Relaxed structures: OsSi

The crystal structure of OsSi was changed from P213 to wurtzite, CsCl type or NiAs type. The composition was held, and the atoms and the lattice relaxed within each structure's symmetry.

OsSi (P63/mmc), started as wurtzite, unstable to distortion according to a learned potential, relaxed in PBEsol (VASP):
{"group": "P6_3/mmc", "cell": {"a": 4.065, "c": 4.807}, "sites": [["Os", "2d", "1/3", "2/3", 0.75], ["Si", "2c", "1/3", "2/3", 0.25]]}

OsSi (P63/mmc), started as NiAs type, unstable to distortion according to a learned potential, relaxed in PBEsol (VASP):
{"group": "P6_3/mmc", "cell": {"a": 3.378, "c": 5.852}, "sites": [["Os", "2a", 0, 0, 0], ["Si", "2c", "1/3", "2/3", 0.25]]}
